Relaxed structures: Li2SnN2

One point defect at a time was put into Li2SnN2: Li vacancy; Sn vacancy; Li-on-Sn antisite. The perfect cell has 45 atoms. Its lattice was held, and the atoms relaxed.

A neutral Li vacancy in Li2SnN2 (P-3m1), 45-atom cell, relaxed in PBEsol:
{"group": "R3m", "cell": {"a": 9.77, "c": 16.324}, "sites": [["Li", "3a", 0, 0, 0.4306], ["Li", "3a", 0, 0, 0.7613], ["Li", "9b", 0.1935, 0.0968, 0.0249], ["Li", "9b", 0.2211, 0.4422, 0.3475], ["Li", "9b", 0.2213, 0.1107, 0.3478], ["Li", "18c", 0.0019, 0.3352, 0.4276], ["N", "3a", 0, 0, 0.2966], ["N", "3a", 0, 0, 0.6311], ["N", "3a", 0, 0, 0.9571], ["N", "9b", 0.2194, 0.4389, 0.8151], ["N", "9b", 0.2215, 0.443, 0.4784], ["N", "9b", 0.2221, 0.4441, 0.1466], ["N", "18c", 0.0012, 0.3344, 0.6314], ["Sn", "9b", 0.1084, 0.5542, 0.2238], ["Sn", "9b", 0.1096, 0.2193, 0.2186], ["Sn", "9b", 0.111, 0.2219, 0.8883]]}

A neutral Sn vacancy in Li2SnN2 (P-3m1), 45-atom cell, spin-polarized, relaxed in PBEsol:
{"group": "R-3m", "cell": {"a": 9.77, "c": 16.324}, "sites": [["Li", "18h", 0.1009, 0.5505, 0.1299], ["Li", "18h", 0.1014, 0.2027, 0.1138], ["Li", "18h", 0.1059, 0.2119, 0.7951], ["N", "18h", 0.0923, 0.5462, 0.5887], ["N", "18h", 0.1096, 0.5548, 0.2562], ["N", "18h", 0.1099, 0.2198, 0.2591], ["Sn", "6c", 0, 0, 0.3375], ["Sn", "18f", 0, 0.332, 0]]}
